Relaxed structures: Ga3AlAs3Sb

Films of Ga3AlAs3Sb with (11-20) faces were cut to different thicknesses. Each has the bulk's composition, and bare surfaces. Indices refer to the conventional cell of the ordered crystal (R3m). The in-plane lattice was held at the bulk's, and all atoms relaxed.

The (11-20) surface of Ga3AlAs3Sb (R3m), 4.1 Å film, relaxed in HSE06 (VASP):
16
Lattice="13.5937 0.0002 0 -1.2316 6.9788 0 0 0 15.0444" pbc="T T F"
Sb 6.881 5.01 6.025
As 0.72 1.494 6.332
As 10.66 3.192 6.335
As 3.13 6.805 6.313
Al 9.265 4.985 7.216
Ga 5.392 6.833 7.228
Ga 2.966 1.58 7.273
Ga 12.91 3.253 7.257
Al 9.881 1.495 7.829
Ga 6.008 3.343 7.816
Ga 2.35 5.069 7.772
Ga 12.294 6.743 7.787
As 3.746 3.315 8.732
As 0.104 4.983 8.712
As 10.044 6.681 8.71
Sb 7.497 1.52 9.02

The (11-20) surface of Ga3AlAs3Sb (R3m), 4.1 Å film, relaxed in PBEsol (VASP):
16
Lattice="13.5835 0.0001 0 -1.2307 6.9739 0 0 0 15.0444" pbc="T T F"
Sb 6.877 5.035 6.029
As 0.721 1.486 6.329
As 10.66 3.196 6.308
As 3.132 6.803 6.312
Al 9.257 4.969 7.244
Ga 2.959 1.568 7.288
Ga 12.898 3.24 7.263
Ga 5.38 6.83 7.258
Al 9.872 1.483 7.8
Ga 5.995 3.343 7.786
Ga 2.344 5.055 7.757
Ga 12.283 6.726 7.782
As 3.747 3.316 8.733
As 0.106 4.973 8.716
As 10.045 6.683 8.736
Sb 7.492 1.548 9.016

The (11-20) surface of Ga3AlAs3Sb (R3m), 4.1 Å film, relaxed in r2SCAN (VASP):
16
Lattice="13.6007 0.0003 0 -1.2321 6.982 0 0 0 15.0444" pbc="T T F"
Sb 6.879 5.008 6.029
As 0.723 1.496 6.342
As 10.671 3.194 6.342
As 3.129 6.812 6.32
Al 9.272 4.986 7.215
Ga 5.39 6.833 7.227
Ga 2.967 1.583 7.275
Ga 12.919 3.254 7.26
Al 9.888 1.495 7.829
Ga 6.006 3.342 7.818
Ga 2.351 5.074 7.769
Ga 12.303 6.745 7.785
As 3.745 3.321 8.725
As 0.106 4.987 8.702
As 10.055 6.685 8.702
Sb 7.495 1.517 9.015

The (11-20) surface of Ga3AlAs3Sb (R3m), 6.1 Å film, relaxed in HSE06 (VASP):
24
Lattice="13.5937 0.0002 0 -1.2316 6.9788 0 0 0 17.0888" pbc="T T F"
Sb 6.794 4.717 6.071
As 0.613 1.304 6.332
As 10.598 3.063 6.329
As 2.974 6.523 6.314
Ga 5.346 6.778 6.775
Ga 2.961 1.551 6.929
Ga 12.935 3.295 6.928
Al 9.302 5.041 6.905
Ga 0.127 0.208 8.544
Sb 7.507 1.501 8.544
Al 10.138 2.007 8.544
As 3.741 3.253 8.544
Ga 6.185 3.784 8.544
As 0.097 4.987 8.544
Ga 2.539 5.455 8.544
As 10.026 6.733 8.544
Ga 2.961 1.551 10.16
Ga 12.935 3.295 10.161
Al 9.302 5.041 10.184
Ga 5.346 6.778 10.314
As 0.613 1.304 10.757
As 10.598 3.063 10.76
As 2.974 6.523 10.775
Sb 6.794 4.717 11.018

The (11-20) surface of Ga3AlAs3Sb (R3m), 6.1 Å film, relaxed in PBEsol (VASP):
24
Lattice="13.5835 0.0001 0 -1.2307 6.9739 0 0 0 17.0888" pbc="T T F"
Sb 6.778 4.705 6.075
As 0.61 1.297 6.328
As 10.595 3.052 6.309
As 2.969 6.511 6.313
Ga 5.341 6.768 6.795
Ga 12.926 3.286 6.949
Al 9.291 5.026 6.925
Ga 2.955 1.539 6.95
Ga 0.134 0.222 8.544
Sb 7.506 1.514 8.544
Al 10.147 2.036 8.544
As 3.737 3.259 8.544
Ga 6.178 3.8 8.544
As 0.102 4.994 8.544
Ga 2.544 5.466 8.544
As 10.023 6.745 8.544
Ga 2.955 1.539 10.139
Ga 12.926 3.286 10.14
Al 9.291 5.026 10.164
Ga 5.341 6.768 10.294
As 0.61 1.297 10.761
As 10.595 3.052 10.779
As 2.969 6.511 10.776
Sb 6.778 4.705 11.014

The (11-20) surface of Ga3AlAs3Sb (R3m), 6.1 Å film, relaxed in r2SCAN (VASP):
24
Lattice="13.6007 0.0003 0 -1.2321 6.982 0 0 0 17.0888" pbc="T T F"
Sb 6.794 4.722 6.07
As 0.616 1.307 6.336
As 10.61 3.064 6.33
As 2.972 6.529 6.318
Ga 5.343 6.782 6.771
Ga 2.961 1.551 6.934
Ga 12.944 3.294 6.933
Al 9.312 5.043 6.899
Ga 0.128 0.205 8.544
Sb 7.507 1.498 8.544
Al 10.147 2.005 8.544
As 3.742 3.257 8.544
Ga 6.186 3.785 8.544
As 0.099 4.989 8.544
Ga 2.538 5.459 8.544
As 10.032 6.733 8.544
Ga 2.961 1.551 10.155
Ga 12.944 3.294 10.156
Al 9.312 5.043 10.19
Ga 5.343 6.782 10.317
As 0.616 1.307 10.753
As 10.61 3.064 10.759
As 2.972 6.529 10.771
Sb 6.794 4.722 11.018

The (11-20) surface of Ga3AlAs3Sb (R3m), 8.2 Å film, relaxed in HSE06 (VASP):
32
Lattice="13.5937 0.0002 0 -1.2316 6.9788 0 0 0 19.1332" pbc="T T F"
Sb 6.81 4.736 5.938
As 0.605 1.306 6.331
As 10.608 3.061 6.345
As 2.959 6.514 6.315
Ga 5.332 6.698 6.842
Ga 2.924 1.497 7.039
Al 9.253 4.978 7.002
Ga 12.921 3.252 7.061
Ga 6.128 3.661 8.29
Ga 0.083 0.122 8.442
Al 10.088 1.901 8.448
Ga 2.514 5.372 8.465
Sb 7.464 1.425 8.597
As 3.716 3.193 8.587
As 0.076 4.938 8.636
As 10.003 6.667 8.593
As 0.692 1.448 10.497
As 10.619 3.178 10.54
Sb 6.848 4.915 10.536
As 3.1 6.683 10.546
Ga 3.13 1.883 10.669
Ga -0.532 3.612 10.692
Al 9.472 5.39 10.685
Ga 6.744 0.172 10.843
Al 9.868 1.488 12.131
Ga 2.308 4.986 12.095
Ga 12.305 6.742 12.072
Ga 5.948 3.209 12.291
As 3.575 3.024 12.818
As -0.011 4.795 12.802
As 9.992 6.55 12.788
Sb 7.426 1.246 13.195

The (11-20) surface of Ga3AlAs3Sb (R3m), 8.2 Å film, relaxed in PBEsol (VASP):
32
Lattice="13.5835 0.0001 0 -1.2307 6.9739 0 0 0 19.1332" pbc="T T F"
Sb 6.796 4.731 5.94
As 0.602 1.3 6.335
As 10.606 3.054 6.327
As 2.955 6.502 6.32
Ga 5.324 6.684 6.871
Al 9.236 4.958 7.032
Ga 2.917 1.485 7.061
Ga 12.909 3.242 7.085
Ga 6.12 3.67 8.289
Ga 0.091 0.128 8.449
Al 10.089 1.912 8.445
Ga 2.515 5.371 8.473
Sb 7.457 1.434 8.605
As 3.714 3.195 8.591
As 0.08 4.94 8.641
As 10.004 6.673 8.598
As 0.695 1.453 10.492
As 10.619 3.186 10.535
Sb 6.842 4.921 10.528
As 3.099 6.681 10.542
Ga 3.13 1.884 10.661
Ga -0.524 3.615 10.684
Al 9.473 5.399 10.688
Ga 6.735 0.183 10.844
Ga 12.294 6.729 12.048
Al 9.852 1.471 12.102
Ga 2.301 4.972 12.072
Ga 5.94 3.197 12.262
As 3.57 3.015 12.813
As -0.014 4.787 12.799
As 9.99 6.541 12.806
Sb 7.411 1.244 13.194

The (11-20) surface of Ga3AlAs3Sb (R3m), 8.2 Å film, relaxed in r2SCAN (VASP):
32
Lattice="13.6007 0.0003 0 -1.2321 6.982 0 0 0 19.1332" pbc="T T F"
Sb 6.806 4.737 5.944
As 0.607 1.305 6.342
As 10.62 3.064 6.348
As 2.956 6.516 6.326
Ga 5.327 6.699 6.844
Ga 2.925 1.496 7.045
Al 9.264 4.985 6.99
Ga 12.931 3.252 7.06
Ga 6.128 3.665 8.301
Ga 0.086 0.12 8.449
Al 10.099 1.901 8.45
Ga 2.512 5.375 8.473
Sb 7.466 1.427 8.588
As 3.716 3.197 8.584
As 0.076 4.939 8.632
As 10.012 6.669 8.588
As 0.692 1.448 10.501
As 10.628 3.178 10.546
Sb 6.85 4.918 10.545
As 3.1 6.688 10.549
Ga 3.128 1.884 10.661
Ga -0.53 3.611 10.685
Al 9.483 5.392 10.683
Ga 6.744 0.174 10.833
Al 9.88 1.494 12.144
Ga 2.309 4.987 12.088
Ga 12.315 6.743 12.073
Ga 5.943 3.208 12.289
As 3.572 3.025 12.808
As -0.009 4.796 12.791
As 10.004 6.555 12.785
Sb 7.422 1.246 13.189

The (11-20) surface of Ga3AlAs3Sb (R3m), 10.2 Å film, relaxed in HSE06 (VASP):
40
Lattice="13.5937 0.0002 0 -1.2316 6.9788 0 0 0 21.1776" pbc="T T F"
Sb 6.797 4.676 5.962
As 2.923 6.466 6.332
As 0.584 1.268 6.374
As 10.596 3.035 6.365
Ga 5.309 6.665 6.758
Ga 2.911 1.466 7.031
Al 9.249 4.962 6.99
Ga 12.908 3.232 7.05
Ga 6.12 3.642 8.343
Ga 0.086 0.118 8.516
Sb 7.466 1.414 8.45
Al 10.086 1.89 8.487
Ga 2.496 5.356 8.51
As 3.704 3.181 8.563
As 0.068 4.928 8.604
As 10.007 6.665 8.568
Ga 6.697 0.107 10.589
As 0.669 1.392 10.589
Ga 3.119 1.849 10.589
As 10.613 3.13 10.589
Ga -0.539 3.575 10.589
Sb 6.832 4.864 10.589
Al 9.461 5.345 10.589
As 3.055 6.624 10.589
As 3.704 3.181 12.615
As 0.068 4.928 12.574
As 10.007 6.665 12.609
Ga 0.086 0.118 12.662
Sb 7.466 1.414 12.727
Al 10.086 1.89 12.69
Ga 2.496 5.356 12.667
Ga 6.12 3.642 12.834
Ga 2.911 1.466 14.146
Ga 12.908 3.232 14.127
Al 9.249 4.962 14.188
Ga 5.309 6.665 14.419
As 0.584 1.268 14.803
As 10.596 3.035 14.812
As 2.923 6.466 14.846
Sb 6.797 4.676 15.216

The (11-20) surface of Ga3AlAs3Sb (R3m), 10.2 Å film, relaxed in PBEsol (VASP):
40
Lattice="13.5835 0.0001 0 -1.2307 6.9739 0 0 0 21.1776" pbc="T T F"
Sb 6.779 4.666 5.97
As 2.913 6.456 6.339
As 0.58 1.263 6.381
As 10.588 3.025 6.353
Ga 5.296 6.649 6.783
Al 9.229 4.941 7.023
Ga 2.902 1.457 7.059
Ga 12.89 3.218 7.078
Ga 6.115 3.649 8.351
Ga 0.1 0.12 8.525
Sb 7.46 1.418 8.452
Al 10.085 1.899 8.488
Ga 2.5 5.358 8.52
As 3.703 3.185 8.568
As 0.075 4.928 8.609
As 10.011 6.67 8.567
Ga 6.692 0.113 10.589
As 0.674 1.394 10.589
Ga 3.12 1.851 10.589
As 10.611 3.134 10.589
Ga -0.533 3.573 10.589
Sb 6.828 4.867 10.589
Al 9.463 5.35 10.589
As 3.054 6.624 10.589
As 3.703 3.185 12.609
As 0.075 4.928 12.569
As 10.011 6.67 12.611
Ga 0.1 0.12 12.652
Sb 7.46 1.418 12.726
Al 10.085 1.899 12.689
Ga 2.5 5.358 12.658
Ga 6.115 3.649 12.827
Ga 2.902 1.457 14.118
Ga 12.89 3.218 14.1
Al 9.229 4.941 14.155
Ga 5.296 6.649 14.394
As 0.58 1.263 14.797
As 10.588 3.025 14.825
As 2.913 6.456 14.839
Sb 6.779 4.666 15.207

The (11-20) surface of Ga3AlAs3Sb (R3m), 10.2 Å film, relaxed in r2SCAN (VASP):
40
Lattice="13.6007 0.0003 0 -1.2321 6.982 0 0 0 21.1776" pbc="T T F"
Sb 6.796 4.683 5.962
As 2.919 6.469 6.341
As 0.584 1.269 6.385
As 10.607 3.039 6.37
Ga 5.303 6.665 6.76
Ga 2.908 1.464 7.039
Al 9.259 4.969 6.983
Ga 12.915 3.229 7.059
Ga 6.122 3.645 8.345
Sb 7.466 1.412 8.447
Ga 0.091 0.114 8.524
Al 10.094 1.89 8.488
Ga 2.496 5.359 8.518
As 3.705 3.185 8.562
As 0.071 4.928 8.606
As 10.017 6.668 8.567
Ga 6.697 0.108 10.589
As 0.673 1.394 10.589
Ga 3.123 1.852 10.589
As 10.62 3.131 10.589
Ga -0.538 3.573 10.589
Sb 6.833 4.869 10.589
Al 9.471 5.347 10.589
As 3.056 6.631 10.589
As 3.705 3.185 12.616
As 0.071 4.928 12.572
As 10.017 6.668 12.611
Ga 0.091 0.114 12.654
Sb 7.466 1.412 12.731
Al 10.094 1.89 12.689
Ga 2.496 5.359 12.659
Ga 6.122 3.645 12.833
Ga 2.908 1.464 14.138
Ga 12.915 3.229 14.119
Al 9.259 4.969 14.195
Ga 5.303 6.665 14.418
As 0.584 1.269 14.792
As 10.607 3.039 14.808
As 2.919 6.469 14.836
Sb 6.796 4.683 15.216
